Computed properties of KOsAlH6 (P312)

The starting structure is a calculated one from the Alexandria database (agm005098950).

Method
We optimised the atoms and lattice with plane-wave HSE06 in VASP, keeping the symmetry. We then ran G0W0@r2SCAN (VASP) on the result.

Computing times, on virtual CPUs of a shared AMD EPYC server
Method | k-points | One run
HSE06 (VASP) | 4×4×3 | not given
r2SCAN (VASP) | 6×6×4 | not given
MS2 (GPAW) | 6×6×4 | 1.9 min on 2 CPUs
TASK (VASP) | 6×6×4 | not given
HSEsol (VASP) | 4×4×3 | not given
G0W0@r2SCAN (VASP) | 6×6×4 | not given
evGW0@PBEsol (VASP) | 3×3×2 | not given
RPA@r2SCAN (VASP) | n/a | not given
G0W0+BSE (VASP) | 9×9×6 | not given
One run is the wall time to compute the 9-atom cell from scratch, at fixed geometry with those k-points, plus any analysis of its bands, orbitals and charges, which differs between methods. Semilocal runs correct the energies, forces and stresses of HSE06 (VASP) and HSEsol (VASP) for a coarse k-mesh, and a single run's time leaves them out. The time of a method with +BSE in its name includes its semilocal bands and screening, but not the run whose gap it borrows. The RPA's time for a cell covers about twenty starts of its program, on the primitive cell and several k-meshes, which count as one run.

A machine-learned potential finds that this structure, once disturbed, distorts and gains at least 9 meV per atom. The G0W0@r2SCAN gap is rough, as its basis and k-mesh aren't fully converged. Spin-orbit coupling is left out of the properties listed below, though the crystal holds Os. The HSE06 k-mesh is coarse, which can put its gap about 0.05 eV off.

Structure
The crystal is trigonal (P312). Its primitive cell in JSON:
{"lattice_angstrom": [[4.4353, 0.0, 0.0], [-2.2177, 3.8411, 0.0], [0.0, 0.0, 6.0983]], "species": ["H", "H", "H", "H", "H", "H", "Al", "K", "Os"], "fractional": [[0.037, 0.3608, 0.3269], [0.6392, 0.6762, 0.3269], [0.3238, 0.963, 0.3269], [0.6392, 0.963, 0.6731], [0.3238, 0.3608, 0.6731], [0.037, 0.6762, 0.6731], [0.6667, 0.3333, 0.5], [0.0, 0.0, 0.0], [0.3333, 0.6667, 0.5]]}

Properties
Property | Method and value
Band gap (eV) | HSE06 gives 3.61, G0W0@r2SCAN gives 4.00
Formation energy (eV/atom) | HSE06 gives −0.296
Volume per atom (Å³) | HSE06 gives 11.54
Harmonic-mean electron mass (m_e) | HSE06 gives 0.877

In HSE06 the gap is nearly direct. The self-consistent evGW0@PBEsol in the program VASP gives a band gap of 4.05 eV. LDA in the program GPAW disagrees on the band gap, giving 2.26 eV. Local-orbital PBEsol in the program SIESTA disagrees on the band gap, giving 2.35 eV. Excitons were added by the Bethe-Salpeter equation (G0W0+BSE, in VASP), on r2SCAN bands moved rigidly to the gap of G0W0@r2SCAN. In tests, such excitons' binding energies lay 10 to 90% above those of published calculations. The ions are held still. In a polar crystal their screening weakens the real binding, at times severalfold if it is well under 1 eV. The equation's k-mesh and limited bands can put its refractive index 5% off, or 10% near the absorption edge. Too narrow a borrowed gap puts the excitons too low by as much, and an index too high. In G0W0+BSE, the lowest direct exciton's binding energy is 0.87 eV and the mean refractive index at 589 nm is 2.10. The binding energy counts from the smallest direct gap, and that exciton is dark or weak.

Stability
At 0 K, PBEsol in the program VASP finds no imaginary vibration at the zone centre, though the machine-learned potential MACE-MPA-0 finds almost no stiffness against one strain. The RPA's numerical error is about 5 meV per atom in a crystal with a clear gap and 15 in one without, or at times three times that, so it doesn't resolve smaller differences. In RPA@r2SCAN (VASP), at the HSE06 geometry, this crystal's formation energy from the elements is −0.217 eV/atom.